TmCoGa (Pnma)

The starting structure is that of PrPdGa (Pnma), with Pr replaced by Tm, and Pd replaced by Co.

Method
VASP relaxed the atoms and the lattice in PBE, with PBE PAW potentials (Co, Ga_d, Tm_3), a 520 eV cutoff, Gaussian smearing of 0.1 eV and 4×6×4 k-points along the computed cell's own vectors. The spins are collinear and spin–orbit coupling is left out, so no moment has an orbital part. An atom's moment is the part within a sphere round it, so the atoms' moments needn't add up to the cell's.

Computing times, on virtual CPUs of a shared Intel Xeon server
Method | k-points | Work | Runs | Total CPU time
PBE (VASP) | 4×6×4 | 1 cell of 12 atoms, relaxed | 10 | 13 h
A total includes any relaxation, mostly from another method's geometry, and further runs for band edges, spin states, other properties or references, whose cells and meshes can differ.

The 4f electrons of Tm are frozen in the core, as in Tm³⁺, so no computed moment includes theirs. By Hund's rules the free ion has 7 μB, from spin and orbit together, and a crystal's field can lower that. The PBE formation energy is against the pure elements, each relaxed by the same method, and has no fitted corrections. In a test on known compounds, such values lay typically 0.05 eV per atom from measured enthalpies, and over 0.18 in one case of ten. It doesn't show whether the crystal is stable against other compounds.

Results
Net spin moment of the 12-atom cell, without the 4f electrons of Tm: PBE gives 0.00 μB
Formation energy: PBE gives −0.501 eV/atom
Volume: PBE gives 17.13 Å³ per atom

In PBE the state given has no atom with a moment of 0.1 μB or more, and no gap or one of under 0.1 eV. Its spins started with sizes of 2.5 μB on Co. The crystal was first relaxed from a start with parallel spins, and two other patterns of signs were then tried at that geometry. Both ended with much the same moments as the first. An order that wasn't tried may lie lower. The relaxation kept the symmetry of the atoms and their starting spins. Any distortions of under 0.02 Å were then averaged out.

Structure
The crystal is orthorhombic, Pnma (No. 62), with a = 6.623 Å, b = 4.107 Å, c = 7.557 Å. These and the sites are of the conventional cell, and the computed one has 12 atoms.

Element | Site | Position | Spin moment in PBE, without the 4f electrons of Tm (μB)
Co | 4c | 0.2266, 3/4, 0.1177 | 0.00
Ga | 4c | 0.1560, 1/4, 0.9354 | 0.00
Tm | 4c | 0.0246, 1/4, 0.3153 | 0.00